Relaxed structures: InI

Films of InI with (010) faces were cut to different thicknesses. Each has the bulk's composition, and bare surfaces. The in-plane lattice was held at the bulk's, and all atoms relaxed.

The (010) surface of InI (Cmcm), 6.2 Å film, relaxed in r2SCAN (VASP):
4
Lattice="4.8161 0 0 0 4.8806 0 0 0 16.7975" pbc="T T F"
In 1.204 2.44 6.578
I 3.612 0 7.029
I 1.204 2.44 9.769
In 3.612 0 10.22

The (010) surface of InI (Cmcm), 6.2 Å film, relaxed in LDA (CP2K):
4
Lattice="4.627 0 0 0 4.7041 0 0 0 16.7975" pbc="T T F"
In 1.157 2.352 6.634
I 3.47 0 7.009
I 1.157 2.352 9.788
In 3.47 0 10.164

The (010) surface of InI (Cmcm), 12.4 Å film, relaxed in r2SCAN (VASP):
8
Lattice="4.8161 0 0 0 4.8806 0 0 0 23.0109" pbc="T T F"
In 1.204 2.44 6.451
I 3.612 0 6.95
I 1.204 2.44 9.64
In 3.612 0 10.171
In 1.204 0 12.84
I 3.612 2.44 13.371
I 1.204 0 16.061
In 3.612 2.44 16.559

The (010) surface of InI (Cmcm), 12.4 Å film, relaxed in PBEsol (VASP):
8
Lattice="4.6905 0 0 0 4.7411 0 0 0 23.0109" pbc="T T F"
In 1.173 2.371 6.564
I 3.518 0 7.062
I 1.173 2.371 9.733
In 3.518 0 10.275
In 1.173 0 12.735
I 3.518 2.371 13.278
I 1.173 0 15.949
In 3.518 2.371 16.447

The (010) surface of InI (Cmcm), 12.4 Å film, relaxed in LDA (CP2K):
8
Lattice="4.627 0 0 0 4.7041 0 0 0 23.0109" pbc="T T F"
In 1.157 2.352 6.606
I 3.47 0 7.102
I 1.157 2.352 9.749
In 3.47 0 10.291
In 1.157 0 12.72
I 3.47 2.352 13.262
I 1.157 0 15.909
In 3.47 2.352 16.405

The (010) surface of InI (Cmcm), 18.6 Å film, relaxed in r2SCAN (VASP):
12
Lattice="4.8161 0 0 0 4.8806 0 0 0 29.2243" pbc="T T F"
In 1.204 2.44 6.329
I 3.612 0 6.828
I 1.204 2.44 9.52
In 3.612 0 10.049
In 1.204 0 12.722
I 3.612 2.44 13.28
I 1.204 0 15.944
In 3.612 2.44 16.503
In 1.204 2.44 19.175
I 3.612 0 19.705
I 1.204 2.44 22.396
In 3.612 0 22.896

The (010) surface of InI (Cmcm), 18.6 Å film, relaxed in PBEsol (VASP):
12
Lattice="4.6905 0 0 0 4.7411 0 0 0 29.2243" pbc="T T F"
In 1.173 2.371 6.555
I 3.518 0 7.055
I 1.173 2.371 9.723
In 3.518 0 10.269
In 1.173 0 12.714
I 3.518 2.371 13.301
I 1.173 0 15.923
In 3.518 2.371 16.511
In 1.173 2.371 18.956
I 3.518 0 19.501
I 1.173 2.371 22.17
In 3.518 0 22.669

The (010) surface of InI (Cmcm), 18.6 Å film, relaxed in LDA (GPAW):
12
Lattice="4.5842 0 0 0 4.6866 0 0 0 29.2243" pbc="T T F"
In 1.146 2.343 6.679
I 3.438 0 7.198
I 1.146 2.343 9.804
In 3.438 0 10.366
In 1.146 0 12.728
I 3.438 2.343 13.332
I 1.146 0 15.892
In 3.438 2.343 16.497
In 1.146 2.343 18.859
I 3.438 0 19.421
I 1.146 2.343 22.027
In 3.438 0 22.545
